Relaxed structures: Sc2Sb4Se6Te3

One point defect at a time was put into Sc2Sb4Se6Te3: Sc vacancy (next to 6 Se); Se vacancy (site 5 of 6). The perfect cell has 30 atoms. Its lattice was held, and the atoms relaxed.

Sc2Sb4Se6Te3 (P1), relaxed in r2SCAN+D3(BJ) (VASP):
30
Lattice="0 -8.0396 0 10.6794 -2.0099 0.0348 -4.7143 4.0198 9.8036" pbc="T T T"
Se 6.953 -8.038 0.03
Se 6.953 -4.019 0.03
Se -0.014 -4.02 0.095
Se -0.014 0 0.095
Se 3.756 -6.032 0.177
Se 3.756 -2.012 0.177
Sc 4.828 -8.041 1.705
Sc 4.828 -4.021 1.705
Sb 1.213 -6.03 1.992
Sb 1.213 -2.01 1.992
Sb 8.323 -6.03 2.124
Sb 8.323 -2.01 2.124
Te 5.864 -6.032 3.545
Te 5.864 -2.012 3.545
Te 2.535 -4.021 3.608
Te 2.535 -0.001 3.608
Te -1.118 -6.029 3.78
Te -1.118 -2.01 3.78
Se 7.13 -4.02 6.621
Se 7.13 0 6.621
Se 3.457 -6.028 6.741
Se 3.457 -2.009 6.741
Se 0.038 -4.019 6.789
Se 0.038 0.001 6.789
Sb -2.384 -4.019 8.055
Sb -2.384 0 8.055
Sb 4.725 -4.017 8.173
Sc 1.172 -2.01 8.201
Sb 4.725 0.003 8.173
Sc 1.172 2.01 8.201

Sc2Sb4Se6Te3 (P1), relaxed in PBE+D3(BJ) (VASP):
30
Lattice="0 -8.0074 0 10.6379 -2.0019 0.0397 -4.6906 4.0037 9.5508" pbc="T T T"
Se 6.944 -8.006 0.051
Se -0.009 -4.004 0.093
Se 6.944 -4.002 0.051
Se -0.009 0 0.093
Se 3.717 -6.008 0.162
Se 3.717 -2.004 0.162
Sc 4.805 -8.007 1.693
Sc 4.805 -4.003 1.693
Sb 1.214 -6.005 1.984
Sb 1.214 -2.002 1.984
Sb 8.29 -6.006 2.094
Sb 8.29 -2.002 2.094
Te 5.818 -6.007 3.531
Te 5.818 -2.003 3.531
Te 2.547 -4.005 3.613
Te 2.547 -0.001 3.613
Te -1.117 -6.005 3.777
Te -1.117 -2.001 3.777
Se 7.099 -4.004 6.351
Se 7.099 -0.001 6.351
Se 3.431 -6.004 6.479
Se 0.073 -4.004 6.546
Se 3.431 -2 6.479
Se 0.073 0 6.546
Sb -2.374 -4.003 7.821
Sb -2.374 0 7.821
Sb 4.719 -4.001 7.921
Sb 4.719 0.002 7.921
Sc 1.175 -2.002 7.972
Sc 1.175 2.001 7.972

Sc2Sb4Se6Te3 (P1), relaxed in LDA (CP2K):
30
Lattice="0 -7.9682 0 10.5934 -1.992 0.0342 -4.6758 3.9841 9.4728" pbc="T T T"
Se 6.901 -7.967 0.043
Se 6.901 -3.983 0.043
Se -0.01 -3.984 0.09
Se -0.01 0 0.09
Se 3.718 -5.979 0.166
Se 3.718 -1.995 0.166
Sc 4.793 -7.968 1.669
Sc 4.793 -3.984 1.669
Sb 1.215 -5.976 1.963
Sb 1.215 -1.992 1.963
Sb 8.257 -5.977 2.072
Sb 8.257 -1.992 2.072
Te 5.791 -5.978 3.483
Te 5.791 -1.994 3.483
Te 2.551 -3.985 3.567
Te 2.551 -0.001 3.567
Te -1.108 -5.976 3.742
Te -1.108 -1.991 3.742
Se 7.063 -3.985 6.297
Se 7.063 -0.001 6.297
Se 3.391 -5.974 6.434
Se 3.391 -1.99 6.434
Se 0.074 -3.985 6.506
Se 0.074 -0.001 6.506
Sb -2.368 -3.983 7.759
Sb -2.368 0.001 7.759
Sb 4.685 -3.981 7.855
Sc 1.156 -1.994 7.915
Sb 4.685 0.003 7.855
Sc 1.156 1.99 7.915

A neutral Sc vacancy (next to 6 Se) in Sc2Sb4Se6Te3 (P1), 30-atom cell, relaxed in r2SCAN+D3(BJ) (VASP):
29
Lattice="0 -8.0396 0 10.6794 -2.0099 0.0348 -4.7143 4.0198 9.8036" pbc="T T T"
Se 0.097 -4.001 0.076
Se 7.033 -7.925 0.161
Se 3.753 -6.037 0.178
Se -0.04 0.017 0.156
Se 3.541 -1.932 0.4
Sb 8.045 -5.993 1.626
Sc 4.817 -3.97 1.685
Sc 4.837 -7.972 1.773
Sb 1.166 -6.01 1.897
Sb 1.36 -1.945 2.146
Sb 8.458 -2.183 2.468
Te 5.95 -5.933 3.519
Te -1.183 -5.872 3.604
Te 2.566 -4.055 3.642
Te 5.858 -1.968 3.586
Te 2.593 0.114 3.679
Te -0.91 -1.893 4.401
Se -0.149 -0.363 6.319
Se 3.703 -6.013 6.574
Se 7.086 -4.006 6.643
Se 3.462 -2.005 6.698
Se 7.093 -0.006 6.654
Se 0.046 -4.211 6.907
Sb -2.492 -0.029 8.035
Sb -2.246 -4.081 8.092
Sb 4.785 -4.103 8.11
Sc 1.133 -2.134 8.12
Sb 4.638 0.096 8.072
Se 2.072 -0.053 9.679

A neutral Sc vacancy (next to 6 Se) in Sc2Sb4Se6Te3 (P1), 30-atom cell, relaxed in PBE+D3(BJ) (VASP):
29
Lattice="0 -8.0074 0 10.6379 -2.0019 0.0397 -4.6906 4.0037 9.5508" pbc="T T T"
Se 0.038 -3.976 0.095
Se -0.024 0.006 0.137
Se 7.044 -7.888 0.195
Se 3.72 -6.014 0.183
Se 3.59 -1.94 0.328
Sb 8.062 -5.967 1.74
Sc 4.808 -3.963 1.677
Sc 4.813 -7.951 1.759
Sb 1.178 -5.972 1.932
Sb 1.35 -1.946 2.061
Sb 8.397 -2.137 2.299
Te -1.182 -5.876 3.642
Te 5.866 -5.934 3.559
Te 2.574 -4.02 3.643
Te 5.821 -1.973 3.568
Te 2.588 0.095 3.674
Te -0.926 -1.93 4.209
Se -0.132 -0.354 6.139
Se 3.587 -5.973 6.358
Se 7.075 -4.001 6.361
Se 3.432 -2.005 6.439
Se 7.082 0.001 6.369
Se 0.103 -4.187 6.671
Sb -2.248 -4.053 7.834
Sb -2.447 -0.026 7.796
Sb 4.627 0.093 7.85
Sb 4.751 -4.053 7.865
Sc 1.144 -2.119 7.921
Se 2.105 -0.024 9.451

A neutral Sc vacancy (next to 6 Se) in Sc2Sb4Se6Te3 (P1), 30-atom cell, relaxed in LDA (CP2K):
29
Lattice="0 -7.9682 0 10.5934 -1.992 0.0342 -4.6758 3.9841 9.4728" pbc="T T T"
Se 0.026 -3.957 0.101
Se -0.022 0.003 0.132
Se 6.99 -7.849 0.176
Se 3.721 -5.986 0.19
Se 3.585 -1.931 0.339
Sc 4.795 -7.911 1.741
Sb 8.02 -5.96 1.726
Sc 4.791 -3.948 1.658
Sb 1.177 -5.938 1.919
Sb 1.349 -1.941 2.039
Sb 8.363 -2.117 2.266
Te 5.826 -5.91 3.521
Te 5.794 -1.966 3.517
Te -1.169 -5.855 3.619
Te 2.578 -3.999 3.603
Te 2.587 0.089 3.635
Te -0.937 -1.921 4.169
Se -0.131 -0.345 6.105
Se 3.581 -5.946 6.297
Se 7.039 -3.983 6.301
Se 7.054 -0.001 6.31
Se 3.392 -1.996 6.394
Se 0.087 -4.114 6.594
Sb -2.432 -0.031 7.727
Sb -2.246 -4.03 7.77
Sb 4.724 -4.03 7.796
Sb 4.611 0.09 7.783
Sc 1.128 -2.098 7.87
Se 2.094 -0.045 9.392

A neutral Se vacancy (site 5 of 6) in Sc2Sb4Se6Te3 (P1), 30-atom cell, relaxed in r2SCAN+D3(BJ) (VASP):
29
Lattice="0 -8.0396 0 10.6794 -2.0099 0.0348 -4.7143 4.0198 9.8036" pbc="T T T"
Se -0.025 -4.006 0.096
Se 10.626 -2.026 0.116
Se 3.714 -2.012 0.229
Sb 2.076 -6.028 1.56
Sc 4.819 -8.108 1.834
Sc 4.827 -3.958 1.817
Sb 1.16 -2.024 1.943
Sb 8.346 -6.1 2.205
Sb 8.355 -1.947 2.221
Te 5.83 -6.027 3.557
Te 2.516 -4.054 3.555
Te 5.856 -2.017 3.63
Te 2.517 0.021 3.557
Te -1.117 -6.032 3.801
Te -1.127 -2.013 3.797
Se 7.058 -4.03 6.643
Se 3.492 -2.043 6.623
Se 3.409 -6.019 6.776
Se -0.041 -4.016 6.774
Se -0.042 0.003 6.769
Se 7.157 0.031 6.766
Sc 1.292 -1.996 7.97
Sb 4.61 -4.032 8.125
Sb -2.394 -3.95 8.117
Sb -2.433 -0.048 8.13
Sc 1.116 1.993 8.214
Sb 4.791 0.031 8.365
Se 2.041 -3.912 9.788
Se 2.046 -0.097 9.775

A neutral Se vacancy (site 5 of 6) in Sc2Sb4Se6Te3 (P1), 30-atom cell, relaxed in PBE+D3(BJ) (VASP):
29
Lattice="0 -8.0074 0 10.6379 -2.0019 0.0397 -4.6906 4.0037 9.5508" pbc="T T T"
Se -0.009 -4.03 0.12
Se -0.006 0.021 0.103
Se 3.667 -1.998 0.191
Sb 1.787 -5.992 1.568
Sc 4.765 -8.089 1.786
Sc 4.772 -3.922 1.777
Sb 1.174 -2.009 2.012
Sb 8.289 -6.059 2.122
Sb 8.313 -1.954 2.125
Te 5.75 -6.006 3.498
Te 2.518 -4.037 3.592
Te 5.813 -2 3.582
Te 2.516 0.028 3.585
Te -1.073 -6.007 3.711
Te -1.164 -2.005 3.785
Se 7.053 -4.015 6.392
Se 3.502 -1.984 6.407
Se 3.426 -6.024 6.532
Se 0.038 -4.007 6.538
Se 0.01 -0.002 6.527
Se 7.114 0.027 6.476
Sc 1.287 -1.987 7.774
Sb 4.684 -4.012 7.947
Sb -2.353 -3.909 7.914
Sb -2.379 -0.09 7.922
Sb 4.789 0.021 7.999
Sc 1.137 1.977 7.986
Se 2.083 -3.915 9.574
Se 2.059 -0.097 9.571

A neutral Se vacancy (site 5 of 6) in Sc2Sb4Se6Te3 (P1), 30-atom cell, relaxed in LDA (CP2K):
29
Lattice="0 -7.9682 0 10.5934 -1.992 0.0342 -4.6758 3.9841 9.4728" pbc="T T T"
Se -0.015 -4.005 0.116
Se -0.01 0.015 0.097
Se 3.677 -1.986 0.195
Sb 1.685 -5.964 1.571
Sc 4.764 -8.074 1.772
Sc 4.771 -3.877 1.762
Sb 1.185 -1.999 1.991
Sb 8.254 -6.023 2.093
Sb 8.287 -1.947 2.109
Te 5.715 -5.976 3.434
Te 2.53 -4.017 3.54
Te 2.529 0.026 3.537
Te 5.795 -1.99 3.552
Te -1.072 -5.971 3.688
Te -1.144 -1.999 3.75
Se 7.028 -3.998 6.343
Se 3.467 -1.98 6.36
Se 7.065 0.024 6.396
Se 3.386 -5.99 6.484
Se 0.049 -3.986 6.505
Se 0.018 -0.003 6.49
Sc 1.277 -1.976 7.719
Sb 4.657 -3.995 7.885
Sb -2.345 -3.888 7.855
Sb -2.376 -0.088 7.852
Sb 4.76 0.02 7.894
Sc 1.123 1.965 7.933
Se 2.066 -3.895 9.493
Se 2.037 -0.096 9.49
